Relaxed structures: Pd5HgAs

One point defect at a time was put into Pd5HgAs: Hg-on-Pd antisite (11-fold site); Hg interstitial; B interstitial. The perfect cell has 28 atoms. Its lattice was held, and the atoms relaxed.

Pd5HgAs (P4/mmm), relaxed in r2SCAN:
{"group": "P4/mmm", "cell": {"a": 4.022, "c": 7.054}, "sites": [["As", "1b", 0, 0, 0.5], ["Hg", "1c", 0.5, 0.5, 0], ["Pd", "1a", 0, 0, 0], ["Pd", "4i", 0, 0.5, 0.292]]}

Pd5HgAs (P4/mmm), relaxed in PBEsol:
{"group": "P4/mmm", "cell": {"a": 3.993, "c": 6.977}, "sites": [["As", "1b", 0, 0, 0.5], ["Hg", "1c", 0.5, 0.5, 0], ["Pd", "1a", 0, 0, 0], ["Pd", "4i", 0, 0.5, 0.2912]]}

Pd5HgAs (P4/mmm), relaxed in r2SCAN+D3(BJ)-ATM:
{"group": "P4/mmm", "cell": {"a": 4.007, "c": 7.037}, "sites": [["As", "1b", 0, 0, 0.5], ["Hg", "1c", 0.5, 0.5, 0], ["Pd", "1a", 0, 0, 0], ["Pd", "4i", 0, 0.5, 0.2919]]}

A neutral Hg-on-Pd antisite (11-fold site) in Pd5HgAs (P4/mmm), 28-atom cell, relaxed in r2SCAN:
28
Lattice="0 8.0431 0 -8.0431 0 0 4.0215 4.0215 7.0542" pbc="T T T"
Pd -4.022 4.064 0.017
Hg -6.035 6.032 0.009
Hg -2.008 6.032 0.009
Pd -4.022 8 0.017
Hg 0 2.011 1.901
Pd -4.022 2.011 2.054
Pd -6.053 4.02 2.072
Pd -1.99 4.02 2.072
Pd -4.022 6.032 2.07
Pd 0 6.032 2.051
Pd -6.053 8.044 2.072
Pd -1.99 8.044 2.072
As -4.022 4.016 3.525
As -4.022 8.048 3.525
As 0 4.12 3.614
As 0 7.945 3.614
Pd -2.026 3.999 5.004
Pd 2.026 3.999 5.004
Pd -4.022 6.032 4.991
Pd -2.026 8.065 5.004
Pd 2.026 8.065 5.004
Pd -4.022 10.054 4.991
Pd 0 10.054 4.961
Pd 0 6.032 5.058
Pd -4.022 4.011 7.031
Hg -1.94 6.032 6.993
Hg 1.94 6.032 6.993
Pd -4.022 8.053 7.031

A neutral Hg-on-Pd antisite (11-fold site) in Pd5HgAs (P4/mmm), 28-atom cell, relaxed in PBEsol:
28
Lattice="0 7.9853 0 -7.9853 0 0 3.9926 3.9926 6.9773" pbc="T T T"
Pd -3.993 4.032 0.015
Hg -5.989 5.989 0.004
Hg -1.996 5.989 0.004
Pd -3.993 7.946 0.015
Hg 0 1.996 1.898
Pd -3.993 1.996 2.026
Pd -6.008 3.994 2.043
Pd -1.977 3.994 2.043
Pd -3.993 5.989 2.043
Pd 0 5.989 2.017
Pd -6.008 7.984 2.043
Pd -1.977 7.984 2.043
As -3.993 3.989 3.485
As -3.993 7.989 3.485
As 0 4.094 3.571
As 0 7.884 3.571
Pd -3.993 5.989 4.941
Pd -3.993 9.982 4.939
Pd 0 9.982 4.906
Pd -2.01 3.973 4.953
Pd 2.01 3.973 4.953
Pd 0 5.989 5.014
Pd -2.01 8.005 4.953
Pd 2.01 8.005 4.953
Hg -1.936 5.989 6.926
Hg 1.936 5.989 6.926
Pd -3.993 3.982 6.955
Pd -3.993 7.996 6.955

A neutral Hg-on-Pd antisite (11-fold site) in Pd5HgAs (P4/mmm), 28-atom cell, relaxed in r2SCAN+D3(BJ)-ATM:
28
Lattice="0 8.0138 0 -8.0138 0 0 4.0069 4.0069 7.037" pbc="T T T"
Pd -4.007 4.049 0.017
Hg -6.013 6.01 0.008
Hg -2.001 6.01 0.008
Pd -4.007 7.972 0.017
Hg 0 2.003 1.902
Pd -4.007 2.003 2.047
Pd 0 6.01 2.043
Pd -6.031 4.006 2.065
Pd -1.983 4.006 2.065
Pd -4.007 6.01 2.065
Pd -6.031 8.015 2.065
Pd -1.983 8.015 2.065
As -4.007 4.002 3.516
As -4.007 8.019 3.516
As 0 4.105 3.604
As 0 7.916 3.604
Pd 0 10.017 4.948
Pd -2.018 3.985 4.993
Pd 2.018 3.985 4.993
Pd -4.007 6.01 4.979
Pd 0 6.01 5.048
Pd -2.018 8.036 4.993
Pd 2.018 8.036 4.993
Pd -4.007 10.017 4.98
Pd -4.007 3.998 7.014
Hg -1.935 6.01 6.977
Hg 1.935 6.01 6.977
Pd -4.007 8.023 7.014

A neutral Hg interstitial in Pd5HgAs (P4/mmm), 28-atom cell, relaxed in r2SCAN:
{"group": "I4/mmm", "cell": {"a": 8.043, "c": 14.108}, "sites": [["As", "8h", 0.2394, 0.2394, 0], ["Hg", "2b", 0, 0, 0.5], ["Hg", "4d", 0, 0.5, 0.25], ["Hg", "4e", 0, 0, 0.257], ["Pd", "8f", 0.25, 0.25, 0.25], ["Pd", "16n", 0, 0.2437, 0.1081], ["Pd", "16n", 0, 0.2693, 0.3935]]}

A neutral Hg interstitial in Pd5HgAs (P4/mmm), 28-atom cell, relaxed in PBEsol:
{"group": "I4/mmm", "cell": {"a": 7.985, "c": 13.955}, "sites": [["As", "8h", 0.24, 0.24, 0], ["Hg", "2b", 0, 0, 0.5], ["Hg", "4d", 0, 0.5, 0.25], ["Hg", "4e", 0, 0, 0.2574], ["Pd", "8f", 0.25, 0.25, 0.25], ["Pd", "16n", 0, 0.2435, 0.1083], ["Pd", "16n", 0, 0.2694, 0.3933]]}

A neutral Hg interstitial in Pd5HgAs (P4/mmm), 28-atom cell, relaxed in r2SCAN+D3(BJ)-ATM:
{"group": "I4/mmm", "cell": {"a": 8.014, "c": 14.074}, "sites": [["As", "8h", 0.2393, 0.2393, 0], ["Hg", "2b", 0, 0, 0.5], ["Hg", "4d", 0, 0.5, 0.25], ["Hg", "4e", 0, 0, 0.2574], ["Pd", "8f", 0.25, 0.25, 0.25], ["Pd", "16n", 0, 0.2435, 0.1083], ["Pd", "16n", 0, 0.2696, 0.3935]]}

A neutral B interstitial in Pd5HgAs (P4/mmm), 28-atom cell, relaxed in r2SCAN:
{"group": "Immm", "cell": {"a": 8.043, "b": 8.043, "c": 14.108}, "sites": [["As", "8m", 0.2492, 0, 0.2499], ["B", "2b", 0, 0.5, 0.5], ["Hg", "4g", 0, 0.2497, 0], ["Hg", "4h", 0, 0.2162, 0.5], ["Pd", "4e", 0.2498, 0, 0], ["Pd", "4f", 0.2371, 0.5, 0], ["Pd", "4i", 0, 0, 0.1445], ["Pd", "4i", 0, 0, 0.3487], ["Pd", "4j", 0, 0.5, 0.149], ["Pd", "4j", 0, 0.5, 0.3543], ["Pd", "16o", 0.248, 0.2498, 0.1466]]}

A neutral B interstitial in Pd5HgAs (P4/mmm), 28-atom cell, relaxed in PBEsol:
{"group": "Immm", "cell": {"a": 7.985, "b": 7.985, "c": 13.955}, "sites": [["As", "8m", 0.2489, 0, 0.2501], ["B", "2b", 0, 0.5, 0.5], ["Hg", "4g", 0, 0.25, 0], ["Hg", "4h", 0, 0.2186, 0.5], ["Pd", "4e", 0.2486, 0, 0], ["Pd", "4f", 0.2383, 0.5, 0], ["Pd", "4i", 0, 0, 0.1445], ["Pd", "4i", 0, 0, 0.3495], ["Pd", "4j", 0, 0.5, 0.1482], ["Pd", "4j", 0, 0.5, 0.3535], ["Pd", "16o", 0.2482, 0.2498, 0.1462]]}

A neutral B interstitial in Pd5HgAs (P4/mmm), 28-atom cell, relaxed in r2SCAN+D3(BJ)-ATM:
{"group": "Immm", "cell": {"a": 8.014, "b": 8.014, "c": 14.074}, "sites": [["As", "8m", 0.2491, 0, 0.25], ["B", "2b", 0, 0.5, 0.5], ["Hg", "4g", 0, 0.2498, 0], ["Hg", "4h", 0, 0.2165, 0.5], ["Pd", "4e", 0.2493, 0, 0], ["Pd", "4f", 0.2372, 0.5, 0], ["Pd", "4i", 0, 0, 0.1445], ["Pd", "4i", 0, 0, 0.3489], ["Pd", "4j", 0, 0.5, 0.1489], ["Pd", "4j", 0, 0.5, 0.3541], ["Pd", "16o", 0.2481, 0.2498, 0.1465]]}
